Relaxed structures: Ge2SnS2Te

In Ge2SnS2Te, every Sn atom was replaced by Mg, Zn, Cd or Pt. Each began in the structure of Ge2SnS2Te, and the atoms and the lattice relaxed within its symmetry.

Ge2SnS2Te (P3m1), relaxed in PBEsol (our DFT code):
{"group": "P3m1", "cell": {"a": 3.991, "c": 10.001}, "sites": [["Ge", "1a", 0, 0, 0.9799], ["Ge", "1c", "2/3", "1/3", 0.6882], ["S", "1b", "1/3", "2/3", 0.8565], ["S", "1c", "2/3", "1/3", 0.151], ["Sn", "1b", "1/3", "2/3", 0.298], ["Te", "1a", 0, 0, 0.5265]]}

Ge2SnS2Te (P3m1), relaxed in LDA (GPAW):
{"group": "P3m1", "cell": {"a": 3.954, "c": 9.855}, "sites": [["Ge", "1a", 0, 0, 0.9814], ["Ge", "1c", "2/3", "1/3", 0.6896], ["S", "1b", "1/3", "2/3", 0.8551], ["S", "1c", "2/3", "1/3", 0.1492], ["Sn", "1b", "1/3", "2/3", 0.2992], ["Te", "1a", 0, 0, 0.5256]]}

Ge2SnS2Te (P3m1), relaxed in OFR2 (VASP):
{"group": "P3m1", "cell": {"a": 3.992, "c": 10.277}, "sites": [["Ge", "1a", 0, 0, 0.9762], ["Ge", "1c", "2/3", "1/3", 0.6804], ["S", "1b", "1/3", "2/3", 0.8613], ["S", "1c", "2/3", "1/3", 0.1584], ["Sn", "1b", "1/3", "2/3", 0.2956], ["Te", "1a", 0, 0, 0.5281]]}

Ge2SnS2Te (P3m1), relaxed in HSE06 (our DFT code):
{"group": "P3m1", "cell": {"a": 4.005, "c": 10.636}, "sites": [["Ge", "1a", 0, 0, 0.9735], ["Ge", "1c", "2/3", "1/3", 0.6762], ["S", "1b", "1/3", "2/3", 0.8645], ["S", "1c", "2/3", "1/3", 0.1625], ["Sn", "1b", "1/3", "2/3", 0.2925], ["Te", "1a", 0, 0, 0.5307]]}

Ge2SnS2Te (P3m1), relaxed in HSEsol+SOC (our DFT code):
{"group": "P3m1", "cell": {"a": 3.973, "c": 10.264}, "sites": [["Ge", "1a", 0, 0, 0.976], ["Ge", "1c", "2/3", "1/3", 0.6811], ["S", "1b", "1/3", "2/3", 0.8616], ["S", "1c", "2/3", "1/3", 0.1578], ["Sn", "1b", "1/3", "2/3", 0.2943], ["Te", "1a", 0, 0, 0.5292]]}

Ge2SnS2Te (P3m1), relaxed in rev-vdW-DF2 (CP2K):
{"group": "P3m1", "cell": {"a": 4.078, "c": 10.511}, "sites": [["Ge", "1a", 0, 0, 0.9759], ["Ge", "1c", "2/3", "1/3", 0.6827], ["S", "1b", "1/3", "2/3", 0.861], ["S", "1c", "2/3", "1/3", 0.1562], ["Sn", "1b", "1/3", "2/3", 0.2939], ["Te", "1a", 0, 0, 0.5302]]}

Ge2MgS2Te (P3m1), relaxed in r2SCAN (our DFT code):
{"group": "P3m1", "cell": {"a": 3.957, "c": 10.252}, "sites": [["Ge", "1a", 0, 0, 0.9818], ["Ge", "1c", "2/3", "1/3", 0.6715], ["Mg", "1b", "1/3", "2/3", 0.2775], ["S", "1b", "1/3", "2/3", 0.8627], ["S", "1c", "2/3", "1/3", 0.1912], ["Te", "1a", 0, 0, 0.5153]]}

Ge2MgS2Te (P3m1), relaxed in HSE06 (our DFT code):
{"group": "P3m1", "cell": {"a": 3.947, "c": 10.082}, "sites": [["Ge", "1a", 0, 0, 0.9844], ["Ge", "1c", "2/3", "1/3", 0.6741], ["Mg", "1b", "1/3", "2/3", 0.2811], ["S", "1b", "1/3", "2/3", 0.8605], ["S", "1c", "2/3", "1/3", 0.1869], ["Te", "1a", 0, 0, 0.5131]]}

Ge2MgS2Te (P3m1), relaxed in HSEsol+SOC (our DFT code):
{"group": "P3m1", "cell": {"a": 3.914, "c": 9.743}, "sites": [["Ge", "1a", 0, 0, 0.9877], ["Ge", "1c", "2/3", "1/3", 0.6796], ["Mg", "1b", "1/3", "2/3", 0.2878], ["S", "1b", "1/3", "2/3", 0.8558], ["S", "1c", "2/3", "1/3", 0.1792], ["Te", "1a", 0, 0, 0.5099]]}

Ge2ZnS2Te (P3m1), unstable to distortion according to a learned potential, relaxed in r2SCAN (our DFT code) (doubtful: it relaxed to a cell whose proportions differ from the given one's by over 8%):
{"group": "P3m1", "cell": {"a": 3.831, "c": 12.239}, "sites": [["Ge", "1a", 0, 0, 0.9832], ["Ge", "1c", "2/3", "1/3", 0.6461], ["S", "1b", "1/3", "2/3", 0.8852], ["S", "1c", "2/3", "1/3", 0.2205], ["Te", "1a", 0, 0, 0.5171], ["Zn", "1b", "1/3", "2/3", 0.248]]}

Ge2ZnS2Te (P3m1), unstable to distortion according to a learned potential, relaxed in HSEsol+SOC (our DFT code):
{"group": "P3m1", "cell": {"a": 3.836, "c": 10.627}, "sites": [["Ge", "1a", 0, 0, 0.9829], ["Ge", "1c", "2/3", "1/3", 0.6654], ["S", "1b", "1/3", "2/3", 0.8702], ["S", "1c", "2/3", "1/3", 0.2057], ["Te", "1a", 0, 0, 0.5174], ["Zn", "1b", "1/3", "2/3", 0.2584]]}

Ge2CdS2Te (P3m1), unstable to distortion according to a learned potential, relaxed in r2SCAN (our DFT code):
{"group": "P3m1", "cell": {"a": 4.005, "c": 10.083}, "sites": [["Cd", "1b", "1/3", "2/3", 0.2855], ["Ge", "1a", 0, 0, 0.9827], ["Ge", "1c", "2/3", "1/3", 0.6757], ["S", "1b", "1/3", "2/3", 0.8622], ["S", "1c", "2/3", "1/3", 0.1768], ["Te", "1a", 0, 0, 0.517]]}

Ge2CdS2Te (P3m1), unstable to distortion according to a learned potential, relaxed in HSE06 (our DFT code):
{"group": "P3m1", "cell": {"a": 3.998, "c": 10.086}, "sites": [["Cd", "1b", "1/3", "2/3", 0.2846], ["Ge", "1a", 0, 0, 0.9828], ["Ge", "1c", "2/3", "1/3", 0.6766], ["S", "1b", "1/3", "2/3", 0.8618], ["S", "1c", "2/3", "1/3", 0.1763], ["Te", "1a", 0, 0, 0.5179]]}

Ge2CdS2Te (P3m1), unstable to distortion according to a learned potential, relaxed in HSEsol+SOC (our DFT code):
{"group": "P3m1", "cell": {"a": 3.957, "c": 9.735}, "sites": [["Cd", "1b", "1/3", "2/3", 0.2908], ["Ge", "1a", 0, 0, 0.9865], ["Ge", "1c", "2/3", "1/3", 0.6819], ["S", "1b", "1/3", "2/3", 0.8571], ["S", "1c", "2/3", "1/3", 0.1697], ["Te", "1a", 0, 0, 0.514]]}

Ge2PtS2Te (P3m1), unstable to distortion according to a learned potential, relaxed in LDA (GPAW):
{"group": "P3m1", "cell": {"a": 3.831, "c": 8.878}, "sites": [["Ge", "1a", 0, 0, 0.011], ["Ge", "1c", "2/3", "1/3", 0.6849], ["Pt", "1b", "1/3", "2/3", 0.3116], ["S", "1b", "1/3", "2/3", 0.8438], ["S", "1c", "2/3", "1/3", 0.1707], ["Te", "1a", 0, 0, 0.478]]}

Ge2PtS2Te (P3m1), unstable to distortion according to a learned potential, relaxed in r2SCAN (our DFT code):
{"group": "P3m1", "cell": {"a": 3.879, "c": 9.158}, "sites": [["Ge", "1a", 0, 0, 0.0118], ["Ge", "1c", "2/3", "1/3", 0.6827], ["Pt", "1b", "1/3", "2/3", 0.3154], ["S", "1b", "1/3", "2/3", 0.8424], ["S", "1c", "2/3", "1/3", 0.1688], ["Te", "1a", 0, 0, 0.4789]]}

Ge2PtS2Te (P3m1), unstable to distortion according to a learned potential, relaxed in OFR2 (VASP):
{"group": "P3m1", "cell": {"a": 3.866, "c": 9.026}, "sites": [["Ge", "1a", 0, 0, 0.0106], ["Ge", "1c", "2/3", "1/3", 0.6821], ["Pt", "1b", "1/3", "2/3", 0.3143], ["S", "1b", "1/3", "2/3", 0.8434], ["S", "1c", "2/3", "1/3", 0.1699], ["Te", "1a", 0, 0, 0.4797]]}

Ge2PtS2Te (P3m1), unstable to distortion according to a learned potential, relaxed in HSE06 (our DFT code):
{"group": "P3m1", "cell": {"a": 3.857, "c": 9.226}, "sites": [["Ge", "1a", 0, 0, 0.0129], ["Ge", "1c", "2/3", "1/3", 0.6845], ["Pt", "1b", "1/3", "2/3", 0.314], ["S", "1b", "1/3", "2/3", 0.843], ["S", "1c", "2/3", "1/3", 0.1706], ["Te", "1a", 0, 0, 0.475]]}

Ge2PtS2Te (P3m1), unstable to distortion according to a learned potential, relaxed in HSEsol+SOC (our DFT code):
{"group": "P3m1", "cell": {"a": 3.83, "c": 9.057}, "sites": [["Ge", "1a", 0, 0, 0.0113], ["Ge", "1c", "2/3", "1/3", 0.6837], ["Pt", "1b", "1/3", "2/3", 0.3115], ["S", "1b", "1/3", "2/3", 0.845], ["S", "1c", "2/3", "1/3", 0.1718], ["Te", "1a", 0, 0, 0.4767]]}

Ge2PtS2Te (P3m1), unstable to distortion according to a learned potential, relaxed in rev-vdW-DF2 (CP2K):
{"group": "P3m1", "cell": {"a": 3.908, "c": 9.481}, "sites": [["Ge", "1a", 0, 0, 0.0131], ["Ge", "1c", "2/3", "1/3", 0.6874], ["Pt", "1b", "1/3", "2/3", 0.3079], ["S", "1b", "1/3", "2/3", 0.8459], ["S", "1c", "2/3", "1/3", 0.1755], ["Te", "1a", 0, 0, 0.4702]]}

Ge2ZnS2Te (P3m1), held on the lattice of Ge2SnS2Te, relaxed in PBEsol (our DFT code):
{"group": "P3m1", "cell": {"a": 3.993, "c": 10.026}, "sites": [["Ge", "1a", 0, 0, 0.9838], ["Ge", "1c", "2/3", "1/3", 0.6725], ["S", "1b", "1/3", "2/3", 0.869], ["S", "1c", "2/3", "1/3", 0.2018], ["Te", "1a", 0, 0, 0.5185], ["Zn", "1b", "1/3", "2/3", 0.2544]]}

Ge2ZnS2Te (P3m1), held on the lattice of Ge2SnS2Te, relaxed in r2SCAN (our DFT code):
{"group": "P3m1", "cell": {"a": 4.003, "c": 10.813}, "sites": [["Ge", "1a", 0, 0, 0.9802], ["Ge", "1c", "2/3", "1/3", 0.6642], ["S", "1b", "1/3", "2/3", 0.8775], ["S", "1c", "2/3", "1/3", 0.2125], ["Te", "1a", 0, 0, 0.5247], ["Zn", "1b", "1/3", "2/3", 0.241]]}

Ge2ZnS2Te (P3m1), held on the lattice of Ge2SnS2Te, relaxed in HSE06 (our DFT code):
{"group": "P3m1", "cell": {"a": 4.004, "c": 10.638}, "sites": [["Ge", "1a", 0, 0, 0.9797], ["Ge", "1c", "2/3", "1/3", 0.6672], ["S", "1b", "1/3", "2/3", 0.8752], ["S", "1c", "2/3", "1/3", 0.2081], ["Te", "1a", 0, 0, 0.5253], ["Zn", "1b", "1/3", "2/3", 0.2445]]}

Ge2ZnS2Te (P3m1), held on the lattice of Ge2SnS2Te, relaxed in HSEsol+SOC (our DFT code):
{"group": "P3m1", "cell": {"a": 3.973, "c": 10.27}, "sites": [["Ge", "1a", 0, 0, 0.9814], ["Ge", "1c", "2/3", "1/3", 0.6701], ["S", "1b", "1/3", "2/3", 0.8719], ["S", "1c", "2/3", "1/3", 0.2053], ["Te", "1a", 0, 0, 0.5226], ["Zn", "1b", "1/3", "2/3", 0.2487]]}
